Relaxed structures: NbMo2Se6

In NbMo2Se6, a fraction x of the Mo atoms was replaced by W. Every composition used one cell of 9 atoms with 2 of these sites, and the atoms and the lattice relaxed.

NbMo2Se6 (Cm), relaxed in rVV10:
{"group": "Cm", "cell": {"a": 12.961, "b": 3.42, "c": 10.182, "beta": 120.37}, "sites": [["Mo", "2a", 0.1132, 0, 0.2264], ["Mo", "2a", 0.2765, 0.5, 0.5536], ["Nb", "2a", 0.4424, 0, 0.8861], ["Se", "2a", 0.0046, 0, 0.7447], ["Se", "2a", 0.1069, 0, 0.4736], ["Se", "2a", 0.1731, 0.5, 0.0861], ["Se", "2a", 0.2682, 0.5, 0.8025], ["Se", "2a", 0.3385, 0, 0.4171], ["Se", "2a", 0.4419, 0, 0.1437]]}

NbW2Se6 (Cm), relaxed in rVV10:
{"group": "Cm", "cell": {"a": 13.07, "b": 3.411, "c": 10.211, "beta": 120.75}, "sites": [["Nb", "2a", 0.4422, 0, 0.8854], ["Se", "2a", 0.0041, 0, 0.7445], ["Se", "2a", 0.1071, 0, 0.4737], ["Se", "2a", 0.1726, 0.5, 0.0865], ["Se", "2a", 0.2685, 0.5, 0.802], ["Se", "2a", 0.3384, 0, 0.4174], ["Se", "2a", 0.4424, 0, 0.1434], ["W", "2a", 0.1131, 0, 0.2262], ["W", "2a", 0.277, 0.5, 0.5544]]}
